Relaxed structures: Ba2HfZrO6

A uniaxial stress strained Ba2HfZrO6 along [001]. Positive strain is tensile. The atoms and the rest of the lattice relaxed, so that the only stress is the imposed one.

Ba2HfZrO6 (P4/mmm), +0.75% uniaxial strain along [001], relaxed in PBEsol (VASP):
{"group": "P4/mmm", "cell": {"a": 4.166, "c": 8.409}, "sites": [["Ba", "2g", 0, 0, 0.2488], ["Hf", "1c", 0.5, 0.5, 0], ["O", "2e", 0, 0.5, 0.5], ["O", "2f", 0, 0.5, 0], ["O", "2h", 0.5, 0.5, 0.2481], ["Zr", "1d", 0.5, 0.5, 0.5]]}

Ba2HfZrO6 (P4/mmm), +1.5% uniaxial strain along [001], relaxed in PBEsol (VASP):
{"group": "P4/mmm", "cell": {"a": 4.16, "c": 8.472}, "sites": [["Ba", "2g", 0, 0, 0.2487], ["Hf", "1c", 0.5, 0.5, 0], ["O", "2e", 0, 0.5, 0.5], ["O", "2f", 0, 0.5, 0], ["O", "2h", 0.5, 0.5, 0.248], ["Zr", "1d", 0.5, 0.5, 0.5]]}

Ba2HfZrO6 (P4/mmm), +2.25% uniaxial strain along [001], relaxed in PBEsol (VASP) (doubtful):
{"group": "P4/mmm", "cell": {"a": 4.154, "c": 8.534}, "sites": [["Ba", "2g", 0, 0, 0.2486], ["Hf", "1c", 0.5, 0.5, 0], ["O", "2e", 0, 0.5, 0.5], ["O", "2f", 0, 0.5, 0], ["O", "2h", 0.5, 0.5, 0.2479], ["Zr", "1d", 0.5, 0.5, 0.5]]}

Ba2HfZrO6 (P4/mmm), +2.25% uniaxial strain along [001], other dimensions held, relaxed in PBEsol (VASP):
{"group": "P4/mmm", "cell": {"a": 4.172, "c": 8.534}, "sites": [["Ba", "2g", 0, 0, 0.2486], ["Hf", "1c", 0.5, 0.5, 0], ["O", "2e", 0, 0.5, 0.5], ["O", "2f", 0, 0.5, 0], ["O", "2h", 0.5, 0.5, 0.2479], ["Zr", "1d", 0.5, 0.5, 0.5]]}
